Relaxed structures: Sc2VNi9

In Sc2VNi9, one V atom in 4 was replaced by Nb or W. All runs used one cell of 48 atoms, in which the atoms and the lattice relaxed.

Sc2VNi9 (P4/mmm), relaxed in r2SCAN:
{"group": "P4/mmm", "cell": {"a": 3.615, "c": 10.866}, "sites": [["Ni", "1c", 0.5, 0.5, 0], ["Ni", "2e", 0, 0.5, 0.5], ["Ni", "2h", 0.5, 0.5, 0.3255], ["Ni", "4i", 0, 0.5, 0.152], ["Sc", "2g", 0, 0, 0.331], ["V", "1a", 0, 0, 0]]}

Sc2VNi9 (P4/mmm), relaxed in PBEsol:
{"group": "P4/mmm", "cell": {"a": 3.597, "c": 10.828}, "sites": [["Ni", "1c", 0.5, 0.5, 0], ["Ni", "2e", 0, 0.5, 0.5], ["Ni", "2h", 0.5, 0.5, 0.3259], ["Ni", "4i", 0, 0.5, 0.1527], ["Sc", "2g", 0, 0, 0.3314], ["V", "1a", 0, 0, 0]]}

Sc2VNi9 (P4/mmm), relaxed in r2SCAN+rVV10:
{"group": "P4/mmm", "cell": {"a": 3.602, "c": 10.828}, "sites": [["Ni", "1c", 0.5, 0.5, 0], ["Ni", "2e", 0, 0.5, 0.5], ["Ni", "2h", 0.5, 0.5, 0.3255], ["Ni", "4i", 0, 0.5, 0.1523], ["Sc", "2g", 0, 0, 0.331], ["V", "1a", 0, 0, 0]]}

Nb substituting for V in Sc2VNi9 (P4/mmm), 1 in 4, relaxed in r2SCAN:
{"group": "I4/mmm", "cell": {"a": 7.247, "c": 21.815}, "sites": [["Nb", "2a", 0, 0, 0], ["Ni", "8h", 0.2471, 0.2471, 0.5], ["Ni", "16m", 0.2496, 0.2496, 0.3368], ["Ni", "16n", 0, 0.2491, 0.2499], ["Ni", "16n", 0, 0.2492, 0.4235], ["Ni", "16n", 0, 0.2562, 0.0778], ["Sc", "4e", 0, 0, 0.1652], ["Sc", "4e", 0, 0, 0.3343], ["Sc", "8g", 0, 0.5, 0.1667], ["V", "2b", 0, 0, 0.5], ["V", "4c", 0, 0.5, 0]]}

Nb substituting for V in Sc2VNi9 (P4/mmm), 1 in 4, relaxed in PBEsol:
{"group": "I4/mmm", "cell": {"a": 7.213, "c": 21.731}, "sites": [["Nb", "2a", 0, 0, 0], ["Ni", "8h", 0.2472, 0.2472, 0.5], ["Ni", "16m", 0.2496, 0.2496, 0.3366], ["Ni", "16n", 0, 0.2492, 0.2499], ["Ni", "16n", 0, 0.2492, 0.4232], ["Ni", "16n", 0, 0.256, 0.078], ["Sc", "4e", 0, 0, 0.1654], ["Sc", "4e", 0, 0, 0.3341], ["Sc", "8g", 0, 0.5, 0.1668], ["V", "2b", 0, 0, 0.5], ["V", "4c", 0, 0.5, 0]]}

Nb substituting for V in Sc2VNi9 (P4/mmm), 1 in 4, relaxed in r2SCAN+rVV10:
{"group": "I4/mmm", "cell": {"a": 7.222, "c": 21.738}, "sites": [["Nb", "2a", 0, 0, 0], ["Ni", "8h", 0.2471, 0.2471, 0.5], ["Ni", "16m", 0.2496, 0.2496, 0.3367], ["Ni", "16n", 0, 0.2491, 0.2499], ["Ni", "16n", 0, 0.2492, 0.4234], ["Ni", "16n", 0, 0.2561, 0.0779], ["Sc", "4e", 0, 0, 0.1652], ["Sc", "4e", 0, 0, 0.3343], ["Sc", "8g", 0, 0.5, 0.1667], ["V", "2b", 0, 0, 0.5], ["V", "4c", 0, 0.5, 0]]}

W substituting for V in Sc2VNi9 (P4/mmm), 1 in 4, relaxed in r2SCAN:
{"group": "I4/mmm", "cell": {"a": 7.242, "c": 21.779}, "sites": [["Ni", "8h", 0.2497, 0.2497, 0.5], ["Ni", "16m", 0.2497, 0.2497, 0.3371], ["Ni", "16n", 0, 0.2493, 0.25], ["Ni", "16n", 0, 0.2499, 0.424], ["Ni", "16n", 0, 0.253, 0.0771], ["Sc", "4e", 0, 0, 0.1658], ["Sc", "4e", 0, 0, 0.3344], ["Sc", "8g", 0, 0.5, 0.1667], ["V", "2b", 0, 0, 0.5], ["V", "4c", 0, 0.5, 0], ["W", "2a", 0, 0, 0]]}

W substituting for V in Sc2VNi9 (P4/mmm), 1 in 4, relaxed in PBEsol:
{"group": "I4/mmm", "cell": {"a": 7.209, "c": 21.7}, "sites": [["Ni", "8h", 0.2496, 0.2496, 0.5], ["Ni", "16m", 0.2497, 0.2497, 0.3369], ["Ni", "16n", 0, 0.2494, 0.25], ["Ni", "16n", 0, 0.2499, 0.4236], ["Ni", "16n", 0, 0.253, 0.0774], ["Sc", "4e", 0, 0, 0.166], ["Sc", "4e", 0, 0, 0.3342], ["Sc", "8g", 0, 0.5, 0.1669], ["V", "2b", 0, 0, 0.5], ["V", "4c", 0, 0.5, 0], ["W", "2a", 0, 0, 0]]}

W substituting for V in Sc2VNi9 (P4/mmm), 1 in 4, relaxed in r2SCAN+rVV10:
{"group": "I4/mmm", "cell": {"a": 7.218, "c": 21.702}, "sites": [["Ni", "8h", 0.2497, 0.2497, 0.5], ["Ni", "16m", 0.2497, 0.2497, 0.337], ["Ni", "16n", 0, 0.2493, 0.25], ["Ni", "16n", 0, 0.2499, 0.4238], ["Ni", "16n", 0, 0.253, 0.0772], ["Sc", "4e", 0, 0, 0.1658], ["Sc", "4e", 0, 0, 0.3344], ["Sc", "8g", 0, 0.5, 0.1667], ["V", "2b", 0, 0, 0.5], ["V", "4c", 0, 0.5, 0], ["W", "2a", 0, 0, 0]]}
